Relaxed structures: Mg3Y3AgCuZn

One point defect at a time was put into Mg3Y3AgCuZn: Y vacancy; Ag-on-Y antisite; Zn interstitial. The perfect cell has 27 atoms. Its lattice was held, and the atoms relaxed.

A neutral Y vacancy in Mg3Y3AgCuZn (P-6), 27-atom cell, relaxed in r2SCAN:
26
Lattice="-3.7679 6.5262 4.1191 -3.7679 -6.5262 4.1191 7.5358 0 4.1191" pbc="T T T"
Mg -0.942 1.601 1.9
Mg -0.875 -1.529 2.025
Mg 1.757 0.006 2.025
Y -2.126 -3.835 4.11
Y 1.49 -2.675 4.055
Y -2.926 0.041 4.128
Y 4.389 -0.043 4.109
Y 1.48 2.528 4.13
Y -2.241 3.833 4.119
Cu 0.04 -0.079 4.172
Zn -3.764 2.155 6.118
Ag 0.007 4.34 6.123
Zn -0.021 -4.354 6.177
Ag -3.714 -2.18 6.216
Ag 3.76 -2.159 6.206
Mg -0.901 1.549 6.182
Zn 3.751 2.109 6.245
Mg 2.79 -4.866 6.318
Mg 1.795 -0.052 6.336
Mg -0.816 -1.605 6.362
Y 1.555 2.724 8.24
Y -3.111 0.07 8.253
Cu -0.121 0.239 8.298
Mg -0.84 -1.606 10.16
Mg 1.815 -0.016 10.184
Cu 0.018 -0.05 12.274

A neutral Y vacancy in Mg3Y3AgCuZn (P-6), 27-atom cell, relaxed in PBEsol:
26
Lattice="-3.7281 6.4572 4.079 -3.7281 -6.4572 4.079 7.4562 0 4.079" pbc="T T T"
Mg -0.94 1.607 1.85
Mg -0.866 -1.525 2.004
Mg 1.751 -0.004 2.006
Y 1.484 -2.654 4.025
Y -2.089 -3.799 4.07
Cu 0.044 -0.084 4.134
Y 4.338 -0.062 4.073
Y -2.881 0.034 4.086
Y 1.456 2.491 4.09
Y -2.21 3.795 4.062
Zn -3.723 2.138 6.041
Zn -0.022 -4.306 6.145
Ag -3.666 -2.157 6.143
Mg -0.9 1.55 6.108
Ag 0.004 4.297 6.052
Ag 3.722 -2.136 6.171
Zn 3.707 2.084 6.174
Mg 2.747 -4.788 6.298
Mg -0.812 -1.595 6.32
Mg 1.781 -0.065 6.301
Y -3.084 0.084 8.172
Cu -0.143 0.272 8.228
Y 1.524 2.708 8.161
Mg -0.838 -1.601 10.044
Mg 1.811 -0.031 10.06
Cu 0.031 -0.063 12.148

A neutral Ag-on-Y antisite in Mg3Y3AgCuZn (P-6), 27-atom cell, relaxed in r2SCAN:
27
Lattice="-3.7679 6.5262 4.1191 -3.7679 -6.5262 4.1191 7.5358 0 4.1191" pbc="T T T"
Mg -0.923 1.606 1.892
Mg -0.885 -1.539 2.048
Mg 1.783 0.016 2.077
Y -2.134 -3.9 4.097
Y 1.486 -2.662 4.102
Y 4.452 -0.033 4.114
Y -2.98 0.073 4.093
Y 1.516 2.601 4.129
Y -2.204 3.823 4.12
Cu 0.014 -0.021 4.153
Ag -3.786 -2.195 6.094
Zn -3.745 2.15 6.141
Zn 3.818 2.188 6.141
Mg -0.898 1.55 6.209
Ag 0.014 4.34 6.169
Mg 2.826 -4.909 6.296
Zn 0.045 -4.303 6.259
Ag 3.7 -2.186 6.281
Mg -0.865 -1.587 6.293
Mg 1.795 -0.043 6.297
Ag 1.279 -2.652 8.238
Cu -7.462 -0.074 8.188
Y -3.116 0.066 8.274
Cu -0.062 0.103 8.262
Y 1.573 2.721 8.254
Mg -0.828 -1.601 10.2
Mg 1.821 -0.058 10.163

A neutral Ag-on-Y antisite in Mg3Y3AgCuZn (P-6), 27-atom cell, relaxed in PBEsol:
27
Lattice="-3.7281 6.4572 4.079 -3.7281 -6.4572 4.079 7.4562 0 4.079" pbc="T T T"
Mg -0.919 1.604 1.855
Mg -0.879 -1.54 2.032
Mg 1.78 0.006 2.06
Y -2.943 0.072 4.049
Y -2.102 -3.87 4.058
Y 1.48 -2.639 4.077
Y 4.405 -0.051 4.082
Cu 0.014 -0.018 4.11
Y 1.49 2.575 4.085
Y -2.174 3.782 4.061
Ag -3.74 -2.172 6.016
Mg -0.897 1.55 6.138
Zn -3.705 2.134 6.073
Zn 3.771 2.165 6.067
Ag 0.01 4.296 6.102
Zn 0.045 -4.256 6.219
Ag 3.665 -2.165 6.243
Mg -0.868 -1.577 6.235
Mg 1.783 -0.049 6.247
Mg 2.787 -4.842 6.261
Cu -7.378 -0.083 8.108
Ag 1.288 -2.608 8.162
Y -3.087 0.072 8.192
Cu -0.077 0.12 8.187
Y 1.543 2.698 8.176
Mg -0.831 -1.593 10.095
Mg 1.813 -0.069 10.051
